Relaxed structures: Ba2TiPbO6

In Ba2TiPbO6, every Ti atom was replaced by Zr, Sn or Hf. Each began in the structure of Ba2TiPbO6, and the atoms and the lattice relaxed within its symmetry.

Ba2HfPbO6 (P4/mmm), unstable to distortion according to a learned potential, relaxed in PBE (VASP):
{"group": "P4/mmm", "cell": {"a": 4.272, "c": 8.533}, "sites": [["Ba", "2h", 0.5, 0.5, 0.2532], ["Hf", "1b", 0, 0, 0.5], ["O", "2e", 0, 0.5, 0.5], ["O", "2f", 0, 0.5, 0], ["O", "2g", 0, 0, 0.2584], ["Pb", "1a", 0, 0, 0]]}

Ba2ZrPbO6 (P4/mmm), held on the lattice of Ba2TiPbO6, relaxed in PBE (VASP):
{"group": "P4/mmm", "cell": {"a": 4.206, "c": 8.365}, "sites": [["Ba", "2h", 0.5, 0.5, 0.2514], ["O", "2e", 0, 0.5, 0.5], ["O", "2f", 0, 0.5, 0], ["O", "2g", 0, 0, 0.2554], ["Pb", "1a", 0, 0, 0], ["Zr", "1b", 0, 0, 0.5]]}
